Relaxed structures: HfC

Biaxial strain was applied to HfC in the (001) plane. Positive strain is tensile. The atoms and the rest of the lattice relaxed, so that the only stress is the imposed one.

HfC (Fm-3m), -0.8% biaxial strain in the (001) plane, relaxed in PBE (VASP):
{"group": "I4/mmm", "cell": {"a": 3.26, "c": 4.663}, "sites": [["C", "2b", 0, 0, 0.5], ["Hf", "2a", 0, 0, 0]]}

HfC (Fm-3m), -1.6% biaxial strain in the (001) plane, relaxed in PBE (VASP):
{"group": "I4/mmm", "cell": {"a": 3.233, "c": 4.68}, "sites": [["C", "2b", 0, 0, 0.5], ["Hf", "2a", 0, 0, 0]]}

HfC (Fm-3m), -2.4% biaxial strain in the (001) plane, relaxed in PBE (VASP):
{"group": "I4/mmm", "cell": {"a": 3.207, "c": 4.695}, "sites": [["C", "2b", 0, 0, 0.5], ["Hf", "2a", 0, 0, 0]]}

HfC (Fm-3m), -2.4% biaxial strain in the (001) plane, other dimensions held, relaxed in PBE (VASP):
{"group": "I4/mmm", "cell": {"a": 3.207, "c": 4.647}, "sites": [["C", "2b", 0, 0, 0.5], ["Hf", "2a", 0, 0, 0]]}
